Relaxed structures from a DFT study of C on O's site in Cu2O (Pn-3m)

They can include metastable forms and reference structures, such as a clean host or a free molecule. Learned potentials proposed many of the starting structures, and made any amorphous part.

A periodic cell (CCu80O39, charge -1, atomic moments summing to 0.8 μB), relaxed in r2SCAN:
120
Lattice="4.2466 8.4931 8.4931 8.4931 -4.2466 8.4931 4.2466 8.4931 -8.4931" pbc="T T T"
Cu 6.432 6.338 -4.197
Cu 6.384 10.628 -4.194
O 5.292 5.323 -3.169
O 5.309 9.566 -3.133
Cu 2.092 4.149 -2.057
Cu 6.357 4.257 -2.113
Cu 4.221 6.361 -2.097
Cu 8.486 6.37 -2.137
Cu 6.363 8.496 -2.086
Cu 8.494 10.684 -2.097
Cu 6.393 12.767 -2.096
O 7.412 7.399 -1.051
O 7.446 11.726 -1.003
O 3.058 3.049 -0.948
Cu 0.152 0.087 -0.038
Cu 1.865 1.912 0.01
Cu 6.337 2.117 0.008
Cu 4.151 4.149 0.036
Cu 8.493 4.233 0.007
Cu 6.322 6.335 -0.021
Cu 10.57 6.365 -0.048
Cu 4.237 8.457 0.015
Cu 8.464 8.487 -0.012
Cu 6.374 10.627 0.01
Cu 8.535 12.764 0.057
O 5.256 5.252 1.014
O 5.31 9.539 1.046
O 9.501 9.592 1.024
O 5.288 1.056 1.089
O 9.554 5.302 1.058
O 9.61 13.828 1.097
C 1.013 0.952 1.349
Cu 4.195 2.1 2.149
Cu 8.528 2.143 2.103
Cu 6.352 4.232 2.079
Cu 10.698 4.286 2.096
Cu 4.234 6.323 2.101
Cu 8.492 6.373 2.111
Cu 6.382 8.503 2.125
Cu 10.563 8.569 2.119
Cu 8.468 10.648 2.118
Cu 10.649 12.73 2.133
Cu 6.397 12.779 2.13
Cu 8.565 14.961 2.125
Cu 12.715 6.405 2.222
Cu 2.169 -0.109 2.26
O 7.455 3.216 3.143
O 3.2 3.204 3.236
O 11.672 3.19 3.214
O 7.459 7.453 3.183
O 11.618 7.565 3.223
O 7.422 11.697 3.206
O 11.705 11.672 3.201
O 3.347 -1.174 3.269
Cu 8.535 -0.001 4.25
Cu 6.391 2.182 4.225
Cu 8.527 4.253 4.212
Cu 12.748 4.282 4.248
Cu 10.625 6.412 4.245
Cu 4.263 8.49 4.215
Cu 12.775 12.745 4.244
Cu 4.318 -0.001 4.288
Cu 10.627 2.113 4.263
Cu 4.283 4.27 4.262
Cu 6.4 6.398 4.255
Cu 8.491 8.534 4.262
Cu 12.725 8.559 4.291
Cu 6.374 10.608 4.253
Cu 10.614 10.653 4.274
Cu 8.489 12.746 4.266
O 9.612 1.015 5.336
O 5.313 1.162 5.308
O 5.342 5.336 5.32
O 9.607 5.283 5.279
O 5.307 9.538 5.294
O 9.525 9.616 5.334
O 13.828 9.59 5.34
O 13.829 13.823 5.299
Cu 6.352 0.059 6.349
Cu 8.542 6.343 6.337
Cu 8.482 -2.152 6.38
Cu 8.524 2.081 6.367
Cu 10.623 4.212 6.374
Cu 6.396 4.269 6.387
Cu 4.263 6.407 6.358
Cu 12.751 6.403 6.398
Cu 6.378 8.492 6.389
Cu 10.603 8.555 6.384
Cu 8.412 10.584 6.436
Cu 12.74 10.64 6.388
Cu 14.897 12.762 6.358
O 7.372 -1.057 7.379
O 7.45 3.156 7.405
O 7.488 7.402 7.396
O 11.688 7.493 7.424
O 11.653 11.679 7.447
O 15.974 11.731 7.43
O 11.644 3.146 7.475
Cu 8.442 -0.044 8.489
Cu 6.357 2.13 8.469
Cu 10.587 2.057 8.514
Cu 8.515 4.222 8.458
Cu 6.437 6.36 8.497
Cu 10.656 6.386 8.464
Cu 8.496 8.472 8.507
Cu 12.777 8.525 8.486
Cu 14.924 10.665 8.497
O 9.615 5.273 9.487
O 13.85 9.588 9.536
O 9.512 1.003 9.566
Cu 10.575 -0.067 10.633
Cu 8.483 2.098 10.618
Cu 10.651 4.218 10.577
Cu 8.605 6.305 10.621
Cu 12.76 6.374 10.6
Cu 10.629 8.503 10.623
O 11.7 3.168 11.658
O 11.719 7.451 11.666
Cu 10.654 6.387 12.729
Cu 10.635 2.146 12.753

A periodic cell (CCu80O39, charge +1, atomic moments summing to 0.9 μB), relaxed in r2SCAN:
120
Lattice="4.2466 8.4931 8.4931 8.4931 -4.2466 8.4931 4.2466 8.4931 -8.4931" pbc="T T T"
Cu 6.353 6.454 -4.339
Cu 6.387 10.637 -4.313
O 5.254 9.554 -3.332
O 5.395 5.318 -3.228
Cu 4.3 6.348 -2.153
Cu 6.316 8.516 -2.228
Cu 6.446 4.299 -2.088
Cu 8.506 10.521 -2.138
Cu 6.44 12.783 -2.081
Cu 2.152 4.17 -2.043
Cu 8.473 6.375 -2.023
O 7.321 7.477 -1.086
O 7.444 11.6 -1.08
O 3.036 3.027 -0.874
O 7.493 3.315 -0.928
Cu 6.396 2.173 0.018
Cu 6.319 6.361 -0.007
Cu 8.463 8.399 0.04
Cu 4.259 8.477 0.025
Cu 10.633 10.523 0.029
Cu 6.356 10.579 0.017
Cu 8.495 12.644 0.026
Cu 1.682 2.144 0.142
Cu 4.158 4.165 0.066
Cu 10.18 6.233 0.146
Cu 8.507 4.49 0.211
O 5.317 1.055 1.03
O 5.259 5.276 1.048
C 13.155 5.28 1.013
O 5.316 9.526 1.125
O 9.521 9.494 1.091
O 9.539 13.724 1.104
O 11.916 5.495 1.275
Cu 8.513 6.14 1.929
Cu 1.672 -0.046 1.982
Cu 10.199 4.347 1.964
Cu 4.322 2.145 2.134
Cu 8.519 2.17 2.101
Cu 6.36 4.238 2.115
Cu 2.182 4.273 2.127
Cu 4.26 6.396 2.124
Cu 6.436 8.444 2.136
Cu 6.393 12.753 2.138
Cu 8.422 14.893 2.055
Cu 10.62 8.537 2.217
Cu 8.462 10.562 2.17
Cu 10.618 12.697 2.195
Cu 13.176 6.793 2.348
O 3.037 -0.893 3.021
O 11.514 3.287 2.987
O 7.586 7.358 3.097
O 7.376 3.132 3.195
O 3.284 3.231 3.212
O 7.42 11.666 3.23
O 11.727 7.59 3.342
O 11.703 11.655 3.266
Cu 8.541 4.231 4.116
Cu 12.664 4.246 4.087
Cu 4.17 0.029 4.163
Cu 10.638 2.156 4.154
Cu 6.515 6.348 4.208
Cu 8.533 8.461 4.243
Cu 8.559 0.012 4.285
Cu 6.365 2.037 4.278
Cu 4.359 4.26 4.294
Cu 10.666 6.416 4.278
Cu 4.3 8.564 4.315
Cu 10.6 10.625 4.345
Cu 8.533 12.734 4.25
Cu 12.76 12.762 4.298
Cu 12.771 8.654 4.408
Cu 6.382 10.626 4.356
O 9.621 5.237 5.228
O 5.317 0.924 5.318
O 9.7 1.044 5.312
O 5.463 5.313 5.328
O 9.496 9.564 5.388
O 13.892 9.696 5.424
O 13.797 13.857 5.362
O 5.331 9.581 5.472
Cu 10.683 4.193 6.318
Cu 4.289 6.342 6.316
Cu 8.562 6.279 6.32
Cu 12.733 6.337 6.329
Cu 8.574 2.038 6.39
Cu 6.457 4.172 6.392
Cu 6.422 8.428 6.432
Cu 10.613 8.492 6.415
Cu 14.879 12.782 6.401
Cu 8.437 -2.152 6.545
Cu 6.321 -0.129 6.47
Cu 8.396 10.554 6.502
Cu 12.798 10.741 6.496
O 11.722 3.146 7.427
O 7.506 7.302 7.434
O 11.713 7.407 7.446
O 15.978 11.676 7.38
O 7.485 3.076 7.464
O 7.262 -1.213 7.63
Cu 4.787 7.992 8.365
Cu 10.627 2.086 8.475
Cu 8.502 4.197 8.533
Cu 6.473 6.2 8.528
Cu 10.632 6.354 8.52
Cu 8.553 8.416 8.476
Cu 12.779 8.497 8.494
Cu 14.891 10.654 8.467
Cu 8.405 -0.074 8.571
O 13.842 9.583 9.546
O 9.54 1.047 9.551
O 9.515 5.332 9.591
Cu 8.514 2.136 10.643
Cu 8.412 6.451 10.583
Cu 10.627 8.514 10.629
Cu 10.619 4.303 10.658
Cu 12.752 6.377 10.666
O 11.751 3.269 11.693
O 11.697 7.471 11.72
Cu 10.695 2.228 12.794
Cu 10.617 6.42 12.786

A periodic cell (CCu80O39), relaxed in r2SCAN:
120
Lattice="4.2466 8.4931 8.4931 8.4931 -4.2466 8.4931 4.2466 8.4931 -8.4931" pbc="T T T"
Cu 6.361 6.259 -4.191
Cu 6.306 10.603 -4.186
O 5.261 5.233 -3.136
O 5.269 9.536 -3.091
Cu 6.342 4.206 -2.059
Cu 4.23 6.337 -2.085
Cu 8.5 6.284 -2.098
Cu 6.341 8.448 -2.071
Cu 8.438 10.628 -2.132
O 7.412 7.347 -1.057
O 3.108 3.132 -1.039
O 7.408 11.686 -1.032
Cu 1.892 2.107 -0.018
Cu 4.161 4.224 0.001
Cu 8.53 4.242 0.043
Cu 6.322 6.333 0.025
Cu 10.621 6.387 -0.018
Cu 8.448 8.453 -0.016
Cu 6.339 10.625 0.028
Cu 8.487 12.752 0.016
Cu 6.303 2.128 0.054
O 9.5 9.561 1.007
O 5.209 1.058 1.084
O 5.224 5.286 1.068
O 9.62 5.307 1.081
O 5.293 9.559 1.106
O 9.579 13.803 1.063
C 1.087 1.16 1.348
Cu 4.047 2.058 2.101
Cu 8.469 2.105 2.064
Cu 6.296 4.223 2.114
Cu 8.481 6.316 2.118
Cu 6.341 8.451 2.138
Cu 10.498 8.525 2.149
Cu 8.455 10.622 2.086
Cu 10.607 12.715 2.131
Cu 8.514 14.851 2.149
Cu 2.033 -0.108 2.234
Cu 10.674 4.254 2.158
Cu 4.194 6.343 2.164
Cu 12.763 6.512 2.298
O 7.365 3.122 3.125
O 7.391 11.693 3.139
O 3.188 -1.204 3.227
O 3.109 3.173 3.218
O 11.681 3.152 3.226
O 7.388 7.35 3.178
O 11.636 11.662 3.234
O 11.523 7.506 3.277
Cu 8.428 -0.047 4.222
Cu 6.327 2.069 4.214
Cu 10.58 2.071 4.224
Cu 8.446 4.146 4.201
Cu 6.351 10.612 4.199
Cu 4.195 -0.076 4.266
Cu 4.177 4.238 4.267
Cu 12.712 4.207 4.337
Cu 6.308 6.329 4.267
Cu 10.537 6.324 4.272
Cu 8.432 8.43 4.251
Cu 4.256 8.466 4.276
Cu 12.629 8.527 4.33
Cu 10.545 10.594 4.262
Cu 8.443 12.702 4.262
Cu 12.743 12.668 4.311
O 9.52 0.995 5.272
O 5.225 1.058 5.283
O 9.523 5.169 5.28
O 5.211 5.313 5.345
O 9.48 9.517 5.31
O 5.328 9.553 5.296
O 13.754 9.558 5.359
O 13.839 13.692 5.382
Cu 6.31 -0.001 6.326
Cu 8.457 2.069 6.326
Cu 8.498 6.277 6.327
Cu 6.419 8.468 6.322
Cu 8.496 -2.116 6.354
Cu 10.579 -0.054 6.354
Cu 6.304 4.241 6.368
Cu 10.607 4.163 6.372
Cu 12.697 6.359 6.449
Cu 10.559 8.482 6.39
Cu 14.831 8.501 6.406
Cu 8.434 10.593 6.377
Cu 12.69 10.605 6.431
Cu 4.252 6.424 6.466
Cu 14.977 12.757 6.492
O 7.396 -1.041 7.381
O 7.406 3.161 7.372
O 7.481 7.38 7.376
O 11.681 3.164 7.48
O 11.628 7.448 7.477
O 11.662 11.672 7.521
O 16.111 11.824 7.61
Cu 8.43 0.049 8.448
Cu 6.349 2.106 8.447
Cu 4.741 8.612 8.418
Cu 10.592 2.119 8.529
Cu 8.476 4.193 8.456
Cu 12.732 4.242 8.535
Cu 6.403 6.343 8.462
Cu 10.593 6.341 8.518
Cu 8.507 8.446 8.463
Cu 12.734 8.53 8.471
Cu 14.982 10.712 8.548
O 9.544 5.227 9.539
O 13.829 9.611 9.477
O 9.491 1.066 9.56
Cu 10.531 -0.047 10.608
Cu 8.433 2.121 10.632
Cu 10.589 4.197 10.647
Cu 8.506 6.269 10.639
Cu 12.677 6.353 10.634
Cu 10.523 8.481 10.63
Cu 14.849 8.52 10.553
O 11.653 3.163 11.738
O 11.577 7.394 11.677
Cu 10.579 2.116 12.801
Cu 10.59 6.298 12.782

A periodic cell (CCu36O17), relaxed in r2SCAN:
54
Lattice="0 -4.2466 -8.4931 -8.4931 0 4.2466 -4.2466 8.4931 0" pbc="T T T"
O -0.892 -3.164 -7.439
O -3.247 0.929 -7.332
Cu -4.248 -2.258 -6.395
Cu -4.362 2.121 -6.386
Cu -6.79 4.473 -6.4
Cu -6.364 -0.12 -6.316
Cu -2.13 -0.113 -6.286
O -5.493 3.291 -5.445
O -9.552 3.021 -5.33
O -5.413 -1.249 -5.18
O -0.949 -1.062 -5.218
Cu -4.239 4.209 -4.417
Cu -2.164 -2.108 -4.271
Cu -6.452 2.183 -4.31
Cu -8.522 4.224 -4.338
Cu -4.331 -0.07 -4.219
Cu -8.585 -0.031 -4.172
Cu -10.596 1.97 -4.165
Cu -6.771 -2.054 -4.071
O -3.185 1.067 -3.261
C -8.091 -3.198 -3.234
O -7.457 1.112 -3.163
O -7.577 5.375 -3.221
Cu -11.06 4.125 -2.39
Cu -2.106 -0.057 -2.251
Cu -4.217 6.246 -2.325
Cu -4.247 2.111 -2.152
Cu -8.579 2.253 -2.196
Cu -4.241 -1.962 -2.082
Cu -6.265 0.159 -2.062
Cu -6.508 4.286 -2.146
Cu -7.873 -1.729 -1.934
O -9.718 3.361 -1.218
O -5.289 7.3 -1.242
O -5.387 3.185 -1.147
O -5.127 -0.811 -0.916
Cu -10.674 2.206 -0.1
Cu -8.534 4.297 -0.116
Cu -6.318 6.242 -0.124
Cu -10.47 6.465 -0.022
Cu -8.472 0.073 0.126
Cu -6.358 2.168 0.078
Cu -4.273 4.088 0.054
Cu -4.241 0.344 0.348
Cu -2.555 2.125 0.306
O -11.56 5.233 0.873
O -7.356 5.21 1.017
O -7.431 1.161 1.222
Cu -10.671 4.159 2.114
Cu -8.403 6.329 2.065
Cu -6.349 -0.029 2.173
Cu -8.587 2.171 2.279
O -9.774 3.115 3.354
Cu -12.327 7.988 4.067

A periodic cell (CCu80O39, charge -1, atomic moments summing to 0.9 μB), relaxed in r2SCAN:
120
Lattice="4.2466 8.4931 8.4931 8.4931 -4.2466 8.4931 4.2466 8.4931 -8.4931" pbc="T T T"
Cu 6.381 6.327 -4.197
Cu 6.365 10.655 -4.216
O 5.278 5.284 -3.159
O 5.295 9.584 -3.157
Cu 6.349 4.232 -2.096
Cu 4.219 6.352 -2.104
Cu 8.481 6.365 -2.114
Cu 6.348 8.506 -2.115
Cu 8.475 10.659 -2.115
O 7.398 7.422 -1.063
O 3.087 3.117 -1.032
O 7.429 11.717 -1.037
Cu 0.23 0.12 -0.035
Cu 1.916 2.008 -0.014
Cu 6.339 2.128 0.015
Cu 4.164 4.192 -0.005
Cu 8.506 4.259 0.012
Cu 6.334 6.353 -0.009
Cu 10.595 6.411 0.001
Cu 8.462 8.498 -0.02
Cu 6.363 10.64 0.002
Cu 8.501 12.779 0.014
O 5.258 5.271 1.019
O 9.51 9.585 1.027
O 5.271 1.071 1.074
O 9.566 5.323 1.07
O 5.303 9.565 1.052
O 9.574 13.828 1.069
C 1.067 1.056 1.323
Cu 4.164 2.104 2.127
Cu 8.506 2.139 2.091
Cu 6.341 4.245 2.093
Cu 10.664 4.293 2.136
Cu 4.235 6.346 2.108
Cu 8.483 6.376 2.111
Cu 6.366 8.503 2.111
Cu 10.557 8.546 2.123
Cu 8.468 10.646 2.109
Cu 10.62 12.748 2.124
Cu 8.532 14.954 2.098
Cu 2.151 -0.063 2.243
Cu 12.719 6.434 2.225
O 7.417 3.185 3.143
O 3.201 3.228 3.227
O 11.666 3.182 3.21
O 7.432 7.447 3.173
O 11.586 7.536 3.247
O 7.405 11.705 3.169
O 11.678 11.679 3.185
O 3.274 -1.165 3.268
Cu 8.482 0 4.233
Cu 6.361 2.149 4.23
Cu 10.605 2.115 4.249
Cu 8.488 4.221 4.217
Cu 12.749 4.274 4.235
Cu 6.378 6.388 4.244
Cu 4.263 8.496 4.235
Cu 6.367 10.621 4.231
Cu 4.265 -0.009 4.283
Cu 4.269 4.288 4.269
Cu 10.587 6.385 4.266
Cu 8.48 8.516 4.251
Cu 12.715 8.539 4.282
Cu 10.601 10.64 4.254
Cu 8.468 12.739 4.25
Cu 12.747 12.726 4.257
O 9.546 1.049 5.304
O 5.293 1.118 5.309
O 9.572 5.245 5.289
O 5.322 5.349 5.334
O 5.331 9.546 5.291
O 9.535 9.585 5.32
O 13.805 9.587 5.327
O 13.799 13.798 5.318
Cu 6.341 0.025 6.346
Cu 8.534 6.332 6.341
Cu 8.505 -2.136 6.37
Cu 10.577 -0.035 6.382
Cu 8.488 2.113 6.366
Cu 10.627 4.212 6.38
Cu 6.379 4.266 6.378
Cu 4.269 6.428 6.393
Cu 12.732 6.4 6.393
Cu 6.402 8.493 6.376
Cu 10.604 8.525 6.381
Cu 14.871 8.528 6.383
Cu 8.441 10.611 6.392
Cu 12.74 10.642 6.393
Cu 14.899 12.774 6.383
O 7.392 -1.055 7.379
O 7.433 3.182 7.424
O 7.486 7.396 7.399
O 11.676 7.475 7.449
O 11.666 3.16 7.469
O 11.671 11.684 7.466
O 16.005 11.781 7.458
Cu 8.456 -0.018 8.472
Cu 6.352 2.139 8.478
Cu 10.591 2.092 8.513
Cu 8.505 4.23 8.487
Cu 12.733 4.241 8.502
Cu 6.404 6.357 8.472
Cu 10.633 6.376 8.489
Cu 8.498 8.473 8.496
Cu 12.756 8.538 8.491
Cu 14.931 10.699 8.48
O 9.587 5.284 9.531
O 13.844 9.617 9.507
O 9.518 1.03 9.555
Cu 10.576 -0.058 10.608
Cu 8.482 2.114 10.613
Cu 10.628 4.227 10.614
Cu 8.545 6.323 10.63
Cu 12.738 6.384 10.606
Cu 10.6 8.508 10.611
Cu 14.866 8.54 10.591
O 11.695 3.176 11.678
O 11.663 7.436 11.664
Cu 10.621 2.139 12.75
Cu 10.62 6.364 12.744

A periodic cell (CCu36O17, charge +2), relaxed in HSE06:
54
Lattice="0 -4.2466 -8.4931 -8.4931 0 4.2466 -4.2466 8.4931 0" pbc="T T T"
O -3.266 1.038 -7.43
O -0.65 -2.92 -7.184
Cu -4.253 -2.278 -6.489
Cu -6.773 4.404 -6.503
Cu -4.324 2.199 -6.434
Cu -2.209 0.033 -6.295
O -5.458 3.306 -5.478
O -5.371 -1.235 -5.252
O -9.544 3.045 -5.336
O -1.117 -0.884 -5.128
Cu -4.279 4.231 -4.384
Cu -4.313 -0.071 -4.254
Cu -6.404 2.165 -4.333
Cu -2.173 2.158 -4.309
Cu -8.52 4.206 -4.32
Cu -6.691 -2.162 -4.206
Cu -2.219 -2.074 -4.239
Cu -8.51 -0.065 -4.187
Cu -10.601 2.009 -4.234
C -7.999 -3.196 -3.244
O -3.215 1.046 -3.231
O -7.408 1.052 -3.193
O -7.558 5.322 -3.228
Cu -8.534 2.153 -2.17
Cu -10.946 4.299 -2.215
Cu -6.459 4.251 -2.18
Cu -4.282 6.264 -2.242
Cu -4.324 -2.084 -2.122
Cu -6.341 0.009 -2.101
Cu -2.158 -0.004 -2.126
Cu -4.272 2.089 -2.15
Cu -8.123 -1.708 -1.758
O -9.677 3.265 -1.199
O -5.367 3.173 -1.142
O -5.293 7.374 -1.148
O -5.265 -0.972 -0.969
Cu -8.533 4.225 -0.083
Cu -6.369 6.337 -0.059
Cu -4.283 4.171 -0.022
Cu -10.581 6.348 -0.039
Cu -6.345 2.156 0.057
Cu -8.525 0.164 0.177
Cu -4.206 0.23 0.177
Cu -2.535 2.035 0.167
O -11.641 5.213 0.961
O -7.386 5.211 1.006
O -7.38 1.158 1.234
Cu -10.647 4.149 2.148
Cu -6.354 4.147 2.14
Cu -8.45 6.283 2.055
Cu -6.283 -0.006 2.151
Cu -8.522 2.15 2.308
O -9.696 3.101 3.369
Cu -12.257 8.098 3.997

A periodic cell (CCu36O17, charge +1, net moment 1 μB), relaxed in HSE06:
54
Lattice="0 -4.2466 -8.4931 -8.4931 0 4.2466 -4.2466 8.4931 0" pbc="T T T"
O -3.284 0.985 -7.405
O -0.51 -2.916 -7.23
Cu -4.211 -2.294 -6.502
Cu -6.747 4.406 -6.516
Cu -4.369 2.15 -6.422
Cu -2.203 -0.005 -6.286
O -5.494 3.282 -5.468
O -5.296 -1.182 -5.314
O -9.576 3.044 -5.31
O -1.092 -0.904 -5.129
Cu -4.318 4.224 -4.383
Cu -4.28 -0.035 -4.266
Cu -6.419 2.143 -4.324
Cu -2.168 2.162 -4.295
Cu -8.541 4.211 -4.314
Cu -6.572 -2.054 -4.212
Cu -2.21 -2.079 -4.246
Cu -8.562 -0.037 -4.203
Cu -10.624 1.978 -4.216
C -7.821 -3.138 -3.289
O -7.42 1.042 -3.19
O -3.216 1.072 -3.207
O -7.568 5.335 -3.236
Cu -10.89 4.14 -2.342
Cu -4.281 6.254 -2.259
Cu -8.528 2.142 -2.165
Cu -6.483 4.26 -2.182
Cu -4.305 -2.059 -2.118
Cu -6.315 0.043 -2.087
Cu -2.158 0.003 -2.122
Cu -4.295 2.109 -2.14
Cu -8.079 -1.678 -1.784
O -9.658 3.247 -1.184
O -5.318 7.341 -1.171
O -5.411 3.173 -1.135
O -5.235 -0.948 -0.961
Cu -8.545 4.236 -0.072
Cu -6.391 6.331 -0.059
Cu -4.308 4.151 -0.015
Cu -10.564 6.379 -0.035
Cu -6.378 2.155 0.071
Cu -8.519 0.154 0.183
Cu -4.187 0.225 0.203
Cu -2.525 2.025 0.164
O -11.65 5.228 0.92
O -7.417 5.231 1.021
O -7.403 1.164 1.254
Cu -10.673 4.174 2.115
Cu -6.351 4.173 2.124
Cu -8.479 6.297 2.079
Cu -6.342 -0.01 2.201
Cu -8.573 2.168 2.29
O -9.753 3.13 3.346
Cu -12.377 7.977 4.153

A periodic cell (CCu36O17), relaxed in HSE06:
54
Lattice="0 -4.2466 -8.4931 -8.4931 0 4.2466 -4.2466 8.4931 0" pbc="T T T"
O -3.193 1.075 -7.475
Cu -2.185 0.025 -6.36
Cu -4.228 2.162 -6.409
Cu -6.302 4.291 -6.367
Cu -4.296 -2.139 -6.343
O -9.499 3.139 -5.359
O -5.434 -1.152 -5.276
O -5.298 3.178 -5.311
O -1.157 -1.004 -5.248
Cu -8.16 -4.14 -4.355
Cu -6.66 -2.232 -4.312
Cu -4.346 -0.065 -4.254
Cu -8.509 -0.01 -4.298
Cu -10.581 2.092 -4.297
Cu -6.368 2.109 -4.274
Cu -8.521 4.236 -4.253
Cu -2.198 -2.085 -4.189
Cu -2.116 2.043 -4.212
Cu -4.252 4.26 -4.241
O -7.431 1.033 -3.23
O -3.24 0.982 -3.206
O -7.516 5.317 -3.162
C -7.425 -3.206 -2.923
Cu -4.266 2.1 -2.168
Cu -4.364 -2.145 -2.114
Cu -6.388 -0.035 -2.147
Cu -2.116 0.015 -2.109
Cu -8.453 2.065 -2.107
Cu -6.395 4.27 -2.144
Cu -4.248 6.424 -2.107
Cu -8.463 -2.029 -2.015
Cu -10.651 4.119 -1.99
O -5.304 3.199 -1.12
O -5.306 -1.017 -1.023
O -9.48 3.082 -0.978
O -5.206 7.562 -1.027
Cu -8.52 0.032 0.014
Cu -4.186 0.028 0.005
Cu -6.341 2.13 -0.042
Cu -2.12 2.143 0.003
Cu -8.428 4.223 0.012
Cu -4.247 4.25 -0.043
Cu -10.613 6.402 0.041
Cu -6.266 6.444 -0.023
O -7.384 1.063 1.032
O -7.331 5.336 0.99
O -3.157 1.101 1.103
O -11.703 5.337 1.084
Cu -6.311 -0.019 2.077
Cu -8.484 2.117 2.079
Cu -10.639 4.249 2.102
Cu -6.362 4.228 2.101
Cu -8.417 6.36 2.063
O -9.576 3.171 3.134

A periodic cell (CCu36O17, charge -1, net moment 1 μB), relaxed in HSE06:
54
Lattice="0 -4.2466 -8.4931 -8.4931 0 4.2466 -4.2466 8.4931 0" pbc="T T T"
O -3.226 1.085 -7.468
Cu -6.361 -0.035 -6.35
Cu -2.19 0.04 -6.382
Cu -4.23 2.227 -6.415
Cu -6.314 4.305 -6.364
Cu -4.33 -2.147 -6.318
O -1.141 -0.974 -5.285
O -9.504 3.12 -5.345
O -5.339 3.175 -5.285
O -5.468 -1.19 -5.239
Cu -8.382 -4.189 -4.28
Cu -8.523 -0.066 -4.284
Cu -4.374 -0.073 -4.265
Cu -10.603 2.093 -4.284
Cu -6.391 2.083 -4.262
Cu -4.224 4.292 -4.307
Cu -6.625 -2.321 -4.214
Cu -2.168 -2.087 -4.247
Cu -8.518 4.22 -4.241
O -3.27 1.039 -3.287
O -7.444 0.991 -3.228
O -7.456 5.309 -3.199
C -11.732 5.159 -2.911
Cu -2.171 0.035 -2.205
Cu -4.274 2.118 -2.193
Cu -6.364 4.254 -2.167
Cu -4.251 6.425 -2.165
Cu -4.272 -2.132 -2.128
Cu -6.386 -0.07 -2.148
Cu -8.418 2.058 -2.1
Cu -8.518 -2.107 -2.04
Cu -10.551 4.135 -1.982
O -5.302 3.188 -1.111
O -5.293 7.538 -1.149
O -5.252 -1.019 -1.042
O -9.386 3.098 -0.948
Cu -6.286 6.453 -0.055
Cu -8.496 0.036 -0.011
Cu -4.207 0.051 0.022
Cu -10.594 2.091 0.002
Cu -6.335 2.116 -0.029
Cu -2.153 2.149 -0.006
Cu -8.36 4.247 0.042
Cu -4.249 4.246 -0.04
Cu -10.58 6.405 0.009
O -7.381 1.052 1.041
O -7.284 5.359 1.035
O -3.187 1.122 1.113
O -11.676 5.35 1.055
Cu -6.339 -0.024 2.129
Cu -8.476 2.089 2.114
Cu -10.638 4.26 2.087
Cu -8.403 6.365 2.084
O -9.602 3.16 3.114

A periodic cell (CCu36O17, charge -2), relaxed in HSE06:
54
Lattice="0 -4.2466 -8.4931 -8.4931 0 4.2466 -4.2466 8.4931 0" pbc="T T T"
O -3.188 1.061 -7.435
Cu -4.238 -2.101 -6.361
Cu -6.357 0.001 -6.372
Cu -2.142 0.009 -6.366
Cu -4.223 2.192 -6.393
Cu -6.331 4.269 -6.363
O -5.286 -1.033 -5.318
O -1.102 -1.02 -5.273
O -9.523 3.14 -5.346
O -5.349 3.146 -5.275
Cu -4.236 4.284 -4.323
Cu -8.491 -4.232 -4.233
Cu -6.374 -2.138 -4.223
Cu -2.132 -2.118 -4.238
Cu -8.493 -0.078 -4.229
Cu -4.25 0.022 -4.242
Cu -10.624 2.145 -4.248
Cu -6.399 2.093 -4.228
Cu -2.122 2.126 -4.237
Cu -8.537 4.246 -4.236
C -7.439 -3.181 -3.163
O -7.439 1.027 -3.174
O -3.193 1.08 -3.175
O -7.419 5.293 -3.193
Cu -8.498 -2.119 -2.116
Cu -6.372 -0.067 -2.128
Cu -2.141 0.003 -2.126
Cu -8.477 2.096 -2.117
Cu -4.246 2.134 -2.112
Cu -10.616 4.247 -2.132
Cu -6.364 4.233 -2.142
Cu -8.505 6.353 -2.136
Cu -4.256 6.381 -2.129
O -5.31 3.191 -1.059
O -5.342 7.416 -1.089
O -5.243 -1.036 -1.03
O -9.522 3.14 -1.047
Cu -10.62 6.369 -0.05
Cu -8.491 0.015 -0.001
Cu -4.227 0.032 0.04
Cu -6.362 2.109 -0.011
Cu -2.081 2.13 0.016
Cu -8.482 4.218 -0.003
Cu -4.23 4.238 -0.001
Cu -6.374 6.357 -0.019
O -11.696 5.339 1.049
O -7.414 5.283 1.041
O -7.414 1.057 1.052
O -3.173 1.092 1.087
Cu -10.647 4.274 2.092
Cu -8.468 6.342 2.095
Cu -6.373 -0.001 2.155
Cu -8.467 2.091 2.173
O -9.595 3.207 3.126

A periodic cell (CCu36O17, net moment 2 μB), relaxed in HSE06:
54
Lattice="0 -4.2466 -8.4931 -8.4931 0 4.2466 -4.2466 8.4931 0" pbc="T T T"
O -3.199 1.063 -7.5
Cu -4.264 -2.127 -6.357
Cu -4.223 2.166 -6.44
Cu -6.323 4.265 -6.393
Cu -2.201 0.073 -6.326
O -9.485 3.105 -5.366
O -5.347 -1.102 -5.28
O -5.303 3.161 -5.333
O -1.205 -0.9 -5.138
Cu -10.585 2.084 -4.304
Cu -6.362 2.114 -4.26
Cu -2.127 2.115 -4.261
Cu -8.496 4.2 -4.269
Cu -4.209 4.247 -4.329
Cu -6.46 -2.158 -4.15
Cu -2.214 -2.075 -4.161
Cu -8.452 -0.039 -4.23
Cu -4.27 -0.023 -4.239
Cu -12.588 4.235 -4.178
O -3.16 1.02 -3.19
O -7.429 1.078 -3.181
O -7.494 5.274 -3.168
C -7.62 -3.029 -3.016
Cu -4.229 2.087 -2.153
Cu -10.694 4.294 -2.215
Cu -6.372 -0.007 -2.136
Cu -2.075 -0.007 -2.108
Cu -8.509 2.132 -2.128
Cu -6.396 4.219 -2.142
Cu -8.603 6.327 -2.148
Cu -4.21 6.354 -2.146
Cu -8.632 -1.97 -1.969
O -9.602 3.197 -1.107
O -5.302 3.155 -1.117
O -5.214 7.447 -1.065
O -5.307 -1.044 -1.049
Cu -8.491 4.229 -0.058
Cu -4.245 4.218 -0.054
Cu -4.206 -0.003 -0.002
Cu -6.331 2.118 -0.005
Cu -2.087 2.116 0.023
Cu -10.62 6.337 -0.041
Cu -6.297 6.363 -0.05
Cu -8.513 0.089 0.096
O -11.664 5.273 1.036
O -7.365 5.266 0.974
O -7.355 1.083 1.115
O -3.175 1.077 1.078
Cu -6.3 -0.034 2.118
Cu -10.599 4.222 2.105
Cu -6.348 4.213 2.096
Cu -8.419 6.312 2.053
Cu -8.419 2.106 2.211
O -9.542 3.182 3.187
